Monoclinic Na2BiFeO4 from first principles

Na2BiFeO4 was built from Na2TlFeO4 (P2/m) by replacing Tl by Bi.

How was it computed?
The geometry is from r2SCAN (VASP, 520 eV cutoff) under symmetry constraints. Single-point runs followed with the hybrid HSE06 (VASP). Values from PBEsol (VASP) follow a separate relaxation.

Computing times, on virtual CPUs of a shared AMD EPYC server
Method | k-points | One run
r2SCAN (VASP) | 5×5×5 | not given
r2SCAN (GPAW) | 5×5×5 | 17 min on 8 CPUs
PBEsol (VASP) | 5×5×5 | not given
mBJ (VASP) | 5×5×5 | not given
MS-B86bl (VASP) | 5×5×5 | not given
CAM-B3LYP (VASP) | 3×3×3 | not given
HSE06 (VASP) | 3×3×3 | not given
PBEsol+DMFT (w2dynamics) | 10×6×6 | not given
One run is the wall time to compute the 16-atom cell from scratch, at fixed geometry with those k-points, plus any analysis of its bands, orbitals and charges, which differs between methods. DMFT's k-points and times are for primitive cells, which can have fewer atoms, and one run covers its bands and all the iterations of its loop.

Spin-orbit coupling is left out of the properties listed below, though the crystal holds Bi. Bulk Na2BiFeO4 was computed with one antiparallel order, which can lower its symmetry. At its relaxed geometry under PBEsol, the parallel order ends about 90 meV per magnetic atom higher, and no other order was tried.

Where are the atoms?
data_Na2BiFeO4
_symmetry_space_group_name_H-M 'P2/m'
_symmetry_Int_Tables_number 10
_cell_length_a 5.73
_cell_length_b 3.28
_cell_length_c 5.738
_cell_angle_alpha 90
_cell_angle_beta 109.3
_cell_angle_gamma 90
loop_
_atom_site_label
_atom_site_fract_x
_atom_site_fract_y
_atom_site_fract_z
O1 0.2798 0 0.717
O2 0.2862 0.5 0.2909
Na1 0 0 0
Na2 0.5 0.5 0
Fe1 0.5 0 0.5
Bi1 0 0.5 0.5

What does the calculation predict?
Property | r2SCAN | HSE06 | PBEsol
Band gap (eV) | 0.89 | 1.96 | 0.53
Formation energy (eV/atom) | −1.527 | n/a | −1.342
Volume per atom (Å³) | 12.72 | n/a | 12.71

In r2SCAN the gap is nearly direct; the valence edge is mainly O p and Bi s; the conduction edge is mainly Fe d. In GPAW, r2SCAN gives a band gap of 0.98 eV. CAM-B3LYP typically makes a semiconductor's gap 2.5 eV too wide. The hybrid CAM-B3LYP in the program VASP disagrees on the band gap, giving 4.80 eV. Dynamical mean-field theory (PBEsol+DMFT in w2dynamics; U = 7.2 eV and J = 0.82 eV on Fe d; a static U of 8 eV on O p) describes the paramagnet at 600 K. Such results depend on U and J, and a gap is typically 0.6 eV off. The paramagnet is an insulator, whose states are 15% Fe d just below the gap and 3% just above. It has a gap of about 3.0 eV and unscreened d moments of up to 4.8 μB.

What is known of its stability?
At 0 K, the machine-learned potential MACE-MPA-0 finds no imaginary vibration at the zone centre.